Relaxed structures: NaCd2GaO4

In NaCd2GaO4, every Cd atom was replaced by Ca, Hg or Pb. Each began in the structure of NaCd2GaO4, and the atoms and the lattice relaxed within its symmetry.

NaCd2GaO4 (I-42m), relaxed in PBEsol (VASP):
{"group": "I-42m", "cell": {"a": 5.189, "c": 8.682}, "sites": [["Cd", "4d", 0, 0.5, 0.25], ["Ga", "2b", 0, 0, 0.5], ["Na", "2a", 0, 0, 0], ["O", "8i", 0.2136, 0.2136, 0.6154]]}

NaCd2GaO4 (I-42m), relaxed in vdW-DF3-opt1 (Quantum ESPRESSO):
{"group": "I-42m", "cell": {"a": 5.23, "c": 8.444}, "sites": [["Cd", "4d", 0, 0.5, 0.25], ["Ga", "2b", 0, 0, 0.5], ["Na", "2a", 0, 0, 0], ["O", "8i", 0.2139, 0.2139, 0.6159]]}

NaCd2GaO4 (I-42m), relaxed in LDA (GPAW):
{"group": "I-42m", "cell": {"a": 5.14, "c": 8.528}, "sites": [["Cd", "4d", 0, 0.5, 0.25], ["Ga", "2b", 0, 0, 0.5], ["Na", "2a", 0, 0, 0], ["O", "8i", 0.2182, 0.2182, 0.6176]]}

NaCd2GaO4 (I-42m), relaxed in r2SCAN (VASP):
{"group": "I-42m", "cell": {"a": 5.21, "c": 8.647}, "sites": [["Cd", "4d", 0, 0.5, 0.25], ["Ga", "2b", 0, 0, 0.5], ["Na", "2a", 0, 0, 0], ["O", "8i", 0.2138, 0.2138, 0.6145]]}

NaCd2GaO4 (I-42m), relaxed in HSE12 (VASP):
{"group": "I-42m", "cell": {"a": 5.147, "c": 8.877}, "sites": [["Cd", "4d", 0, 0.5, 0.25], ["Ga", "2b", 0, 0, 0.5], ["Na", "2a", 0, 0, 0], ["O", "8i", 0.2114, 0.2114, 0.6158]]}

NaCd2GaO4 (I-42m), relaxed in HSE06 (VASP):
{"group": "I-42m", "cell": {"a": 5.158, "c": 8.906}, "sites": [["Cd", "4d", 0, 0.5, 0.25], ["Ga", "2b", 0, 0, 0.5], ["Na", "2a", 0, 0, 0], ["O", "8i", 0.2117, 0.2117, 0.6157]]}

NaCd2GaO4 (I-42m), relaxed in optB88-vdW (SIESTA):
{"group": "I-42m", "cell": {"a": 5.281, "c": 8.62}, "sites": [["Cd", "4d", 0, 0.5, 0.25], ["Ga", "2b", 0, 0, 0.5], ["Na", "2a", 0, 0, 0], ["O", "8i", 0.2158, 0.2158, 0.6144]]}

NaCa2GaO4 (I-42m), relaxed in vdW-DF3-opt1 (Quantum ESPRESSO):
{"group": "I-42m", "cell": {"a": 5.53, "c": 7.519}, "sites": [["Ca", "4d", 0, 0.5, 0.25], ["Ga", "2b", 0, 0, 0.5], ["Na", "2a", 0, 0, 0], ["O", "8i", 0.2139, 0.2139, 0.612]]}

NaCa2GaO4 (I-42m), relaxed in LDA (GPAW):
{"group": "I-42m", "cell": {"a": 5.499, "c": 7.431}, "sites": [["Ca", "4d", 0, 0.5, 0.25], ["Ga", "2b", 0, 0, 0.5], ["Na", "2a", 0, 0, 0], ["O", "8i", 0.2181, 0.2181, 0.6116]]}

NaCa2GaO4 (I-42m), relaxed in r2SCAN (VASP):
{"group": "I-42m", "cell": {"a": 5.544, "c": 7.647}, "sites": [["Ca", "4d", 0, 0.5, 0.25], ["Ga", "2b", 0, 0, 0.5], ["Na", "2a", 0, 0, 0], ["O", "8i", 0.2133, 0.2133, 0.6105]]}

NaCa2GaO4 (I-42m), relaxed in HSE12 (VASP):
{"group": "I-42m", "cell": {"a": 5.46, "c": 8.047}, "sites": [["Ca", "4d", 0, 0.5, 0.25], ["Ga", "2b", 0, 0, 0.5], ["Na", "2a", 0, 0, 0], ["O", "8i", 0.2096, 0.2096, 0.6139]]}

NaCa2GaO4 (I-42m), relaxed in HSE06 (VASP):
{"group": "I-42m", "cell": {"a": 5.466, "c": 8.087}, "sites": [["Ca", "4d", 0, 0.5, 0.25], ["Ga", "2b", 0, 0, 0.5], ["Na", "2a", 0, 0, 0], ["O", "8i", 0.2097, 0.2097, 0.6142]]}

NaCa2GaO4 (I-42m), relaxed in optB88-vdW (SIESTA):
{"group": "I-42m", "cell": {"a": 5.582, "c": 7.61}, "sites": [["Ca", "4d", 0, 0.5, 0.25], ["Ga", "2b", 0, 0, 0.5], ["Na", "2a", 0, 0, 0], ["O", "8i", 0.2155, 0.2155, 0.6117]]}

NaHg2GaO4 (I-42m), relaxed in vdW-DF3-opt1 (Quantum ESPRESSO):
{"group": "I-42m", "cell": {"a": 5.295, "c": 8.647}, "sites": [["Ga", "2b", 0, 0, 0.5], ["Hg", "4d", 0, 0.5, 0.25], ["Na", "2a", 0, 0, 0], ["O", "8i", 0.2138, 0.2138, 0.6098]]}

NaHg2GaO4 (I-42m), relaxed in LDA (GPAW):
{"group": "I-42m", "cell": {"a": 5.223, "c": 8.688}, "sites": [["Ga", "2b", 0, 0, 0.5], ["Hg", "4d", 0, 0.5, 0.25], ["Na", "2a", 0, 0, 0], ["O", "8i", 0.2181, 0.2181, 0.6111]]}

NaHg2GaO4 (I-42m), relaxed in r2SCAN (VASP):
{"group": "I-42m", "cell": {"a": 5.237, "c": 8.977}, "sites": [["Ga", "2b", 0, 0, 0.5], ["Hg", "4d", 0, 0.5, 0.25], ["Na", "2a", 0, 0, 0], ["O", "8i", 0.2141, 0.2141, 0.6083]]}

NaHg2GaO4 (I-42m), relaxed in HSE12 (VASP):
{"group": "I-42m", "cell": {"a": 5.202, "c": 9.033}, "sites": [["Ga", "2b", 0, 0, 0.5], ["Hg", "4d", 0, 0.5, 0.25], ["Na", "2a", 0, 0, 0], ["O", "8i", 0.2111, 0.2111, 0.6113]]}

NaHg2GaO4 (I-42m), relaxed in HSE06 (VASP):
{"group": "I-42m", "cell": {"a": 5.215, "c": 9.076}, "sites": [["Ga", "2b", 0, 0, 0.5], ["Hg", "4d", 0, 0.5, 0.25], ["Na", "2a", 0, 0, 0], ["O", "8i", 0.2115, 0.2115, 0.6109]]}

NaHg2GaO4 (I-42m), relaxed in optB88-vdW (SIESTA) (doubtful: it relaxed to a cell whose proportions differ from the given one's by over 8%):
{"group": "I-42m", "cell": {"a": 5.444, "c": 8.322}, "sites": [["Ga", "2b", 0, 0, 0.5], ["Hg", "4d", 0, 0.5, 0.25], ["Na", "2a", 0, 0, 0], ["O", "8i", 0.216, 0.216, 0.6077]]}

NaPb2GaO4 (I-42m), unstable to distortion according to a learned potential, relaxed in vdW-DF3-opt1 (Quantum ESPRESSO):
{"group": "I-42m", "cell": {"a": 5.511, "c": 9.022}, "sites": [["Ga", "2b", 0, 0, 0.5], ["Na", "2a", 0, 0, 0], ["O", "8i", 0.2104, 0.2104, 0.6012], ["Pb", "4d", 0, 0.5, 0.25]]}

NaPb2GaO4 (I-42m), unstable to distortion according to a learned potential, relaxed in LDA (GPAW):
{"group": "I-42m", "cell": {"a": 5.433, "c": 9.069}, "sites": [["Ga", "2b", 0, 0, 0.5], ["Na", "2a", 0, 0, 0], ["O", "8i", 0.2143, 0.2143, 0.6026], ["Pb", "4d", 0, 0.5, 0.25]]}

NaPb2GaO4 (I-42m), unstable to distortion according to a learned potential, relaxed in r2SCAN (VASP):
{"group": "I-42m", "cell": {"a": 5.477, "c": 9.289}, "sites": [["Ga", "2b", 0, 0, 0.5], ["Na", "2a", 0, 0, 0], ["O", "8i", 0.2097, 0.2097, 0.6011], ["Pb", "4d", 0, 0.5, 0.25]]}

NaPb2GaO4 (I-42m), unstable to distortion according to a learned potential, relaxed in HSE12 (VASP):
{"group": "I-42m", "cell": {"a": 5.448, "c": 9.418}, "sites": [["Ga", "2b", 0, 0, 0.5], ["Na", "2a", 0, 0, 0], ["O", "8i", 0.2063, 0.2063, 0.6039], ["Pb", "4d", 0, 0.5, 0.25]]}

NaPb2GaO4 (I-42m), unstable to distortion according to a learned potential, relaxed in HSE06 (VASP):
{"group": "I-42m", "cell": {"a": 5.463, "c": 9.431}, "sites": [["Ga", "2b", 0, 0, 0.5], ["Na", "2a", 0, 0, 0], ["O", "8i", 0.2066, 0.2066, 0.6038], ["Pb", "4d", 0, 0.5, 0.25]]}

NaPb2GaO4 (I-42m), unstable to distortion according to a learned potential, relaxed in optB88-vdW (SIESTA):
{"group": "I-42m", "cell": {"a": 5.684, "c": 8.802}, "sites": [["Ga", "2b", 0, 0, 0.5], ["Na", "2a", 0, 0, 0], ["O", "8i", 0.2122, 0.2122, 0.5975], ["Pb", "4d", 0, 0.5, 0.25]]}

NaPb2GaO4 (I-42m), held on the lattice of NaCd2GaO4, relaxed in PBEsol (VASP):
{"group": "I-42m", "cell": {"a": 5.189, "c": 8.682}, "sites": [["Ga", "2b", 0, 0, 0.5], ["Na", "2a", 0, 0, 0], ["O", "8i", 0.2237, 0.2237, 0.5921], ["Pb", "4d", 0, 0.5, 0.25]]}

NaPb2GaO4 (I-42m), held on the lattice of NaCd2GaO4, relaxed in vdW-DF3-opt1 (Quantum ESPRESSO):
{"group": "I-42m", "cell": {"a": 5.229, "c": 8.446}, "sites": [["Ga", "2b", 0, 0, 0.5], ["Na", "2a", 0, 0, 0], ["O", "8i", 0.2245, 0.2245, 0.5903], ["Pb", "4d", 0, 0.5, 0.25]]}

NaPb2GaO4 (I-42m), held on the lattice of NaCd2GaO4, relaxed in LDA (GPAW):
{"group": "I-42m", "cell": {"a": 5.14, "c": 8.528}, "sites": [["Ga", "2b", 0, 0, 0.5], ["Na", "2a", 0, 0, 0], ["O", "8i", 0.2292, 0.2292, 0.5928], ["Pb", "4d", 0, 0.5, 0.25]]}

NaPb2GaO4 (I-42m), held on the lattice of NaCd2GaO4, relaxed in r2SCAN (VASP):
{"group": "I-42m", "cell": {"a": 5.21, "c": 8.647}, "sites": [["Ga", "2b", 0, 0, 0.5], ["Na", "2a", 0, 0, 0], ["O", "8i", 0.2242, 0.2242, 0.5905], ["Pb", "4d", 0, 0.5, 0.25]]}

NaPb2GaO4 (I-42m), held on the lattice of NaCd2GaO4, relaxed in HSE12 (VASP):
{"group": "I-42m", "cell": {"a": 5.147, "c": 8.877}, "sites": [["Ga", "2b", 0, 0, 0.5], ["Na", "2a", 0, 0, 0], ["O", "8i", 0.2212, 0.2212, 0.5947], ["Pb", "4d", 0, 0.5, 0.25]]}

NaPb2GaO4 (I-42m), held on the lattice of NaCd2GaO4, relaxed in HSE06 (VASP):
{"group": "I-42m", "cell": {"a": 5.157, "c": 8.908}, "sites": [["Ga", "2b", 0, 0, 0.5], ["Na", "2a", 0, 0, 0], ["O", "8i", 0.2214, 0.2214, 0.5947], ["Pb", "4d", 0, 0.5, 0.25]]}

NaPb2GaO4 (I-42m), held on the lattice of NaCd2GaO4, relaxed in optB88-vdW (SIESTA):
{"group": "I-42m", "cell": {"a": 5.281, "c": 8.62}, "sites": [["Ga", "2b", 0, 0, 0.5], ["Na", "2a", 0, 0, 0], ["O", "8i", 0.2263, 0.2263, 0.5879], ["Pb", "4d", 0, 0.5, 0.25]]}
